Relaxed structures: VRu

In VRu, one V atom in 16 was replaced by Zr or Ag. All runs used one cell of 32 atoms, in which the atoms and the lattice relaxed.

VRu (Pm-3m), relaxed in HSE12s:
{"group": "Pm-3m", "cell": {"a": 2.962}, "sites": [["Ru", "1b", 0.5, 0.5, 0.5], ["V", "1a", 0, 0, 0]]}

Zr substituting for V in VRu (Pm-3m), 1 in 16, relaxed in r2SCAN:
{"group": "Fm-3m", "cell": {"a": 12.022}, "sites": [["Ru", "32f", 0.1235, 0.1235, 0.3765], ["Ru", "32f", 0.13, 0.13, 0.13], ["V", "4b", 0, 0, 0.5], ["V", "8c", 0.25, 0.25, 0.25], ["V", "24d", 0, 0.25, 0.25], ["V", "24e", 0, 0, 0.2517], ["Zr", "4a", 0, 0, 0]]}

Zr substituting for V in VRu (Pm-3m), 1 in 16, relaxed in PBEsol:
{"group": "Fm-3m", "cell": {"a": 11.957}, "sites": [["Ru", "32f", 0.1235, 0.1235, 0.3765], ["Ru", "32f", 0.1299, 0.1299, 0.1299], ["V", "4b", 0, 0, 0.5], ["V", "8c", 0.25, 0.25, 0.25], ["V", "24d", 0, 0.25, 0.25], ["V", "24e", 0, 0, 0.2512], ["Zr", "4a", 0, 0, 0]]}

Zr substituting for V in VRu (Pm-3m), 1 in 16, relaxed in HSE06:
{"group": "Fm-3m", "cell": {"a": 11.97}, "sites": [["Ru", "32f", 0.1221, 0.1221, 0.3779], ["Ru", "32f", 0.1325, 0.1325, 0.1325], ["V", "4b", 0, 0, 0.5], ["V", "8c", 0.25, 0.25, 0.25], ["V", "24d", 0, 0.25, 0.25], ["V", "24e", 0, 0, 0.2456], ["Zr", "4a", 0, 0, 0]]}

Zr substituting for V in VRu (Pm-3m), 1 in 16, relaxed in HSE12s:
{"group": "Fm-3m", "cell": {"a": 11.948}, "sites": [["Ru", "32f", 0.122, 0.122, 0.378], ["Ru", "32f", 0.1324, 0.1324, 0.1324], ["V", "4b", 0, 0, 0.5], ["V", "8c", 0.25, 0.25, 0.25], ["V", "24d", 0, 0.25, 0.25], ["V", "24e", 0, 0, 0.2462], ["Zr", "4a", 0, 0, 0]]}

Ag substituting for V in VRu (Pm-3m), 1 in 16, relaxed in r2SCAN:
{"group": "Fm-3m", "cell": {"a": 11.984}, "sites": [["Ag", "4a", 0, 0, 0], ["Ru", "32f", 0.1215, 0.1215, 0.3785], ["Ru", "32f", 0.1305, 0.1305, 0.1305], ["V", "4b", 0, 0, 0.5], ["V", "8c", 0.25, 0.25, 0.25], ["V", "24d", 0, 0.25, 0.25], ["V", "24e", 0, 0, 0.2437]]}

Ag substituting for V in VRu (Pm-3m), 1 in 16, relaxed in PBEsol:
{"group": "Fm-3m", "cell": {"a": 11.918}, "sites": [["Ag", "4a", 0, 0, 0], ["Ru", "32f", 0.1216, 0.1216, 0.3784], ["Ru", "32f", 0.1301, 0.1301, 0.1301], ["V", "4b", 0, 0, 0.5], ["V", "8c", 0.25, 0.25, 0.25], ["V", "24d", 0, 0.25, 0.25], ["V", "24e", 0, 0, 0.2439]]}

Ag substituting for V in VRu (Pm-3m), 1 in 16, relaxed in HSE06:
{"group": "Fm-3m", "cell": {"a": 11.948}, "sites": [["Ag", "4a", 0, 0, 0], ["Ru", "32f", 0.1207, 0.1207, 0.3793], ["Ru", "32f", 0.1334, 0.1334, 0.1334], ["V", "4b", 0, 0, 0.5], ["V", "8c", 0.25, 0.25, 0.25], ["V", "24d", 0, 0.25, 0.25], ["V", "24e", 0, 0, 0.2404]]}

Ag substituting for V in VRu (Pm-3m), 1 in 16, relaxed in HSE12s:
{"group": "Fm-3m", "cell": {"a": 11.929}, "sites": [["Ag", "4a", 0, 0, 0], ["Ru", "32f", 0.1209, 0.1209, 0.3791], ["Ru", "32f", 0.134, 0.134, 0.134], ["V", "4b", 0, 0, 0.5], ["V", "8c", 0.25, 0.25, 0.25], ["V", "24d", 0, 0.25, 0.25], ["V", "24e", 0, 0, 0.2399]]}
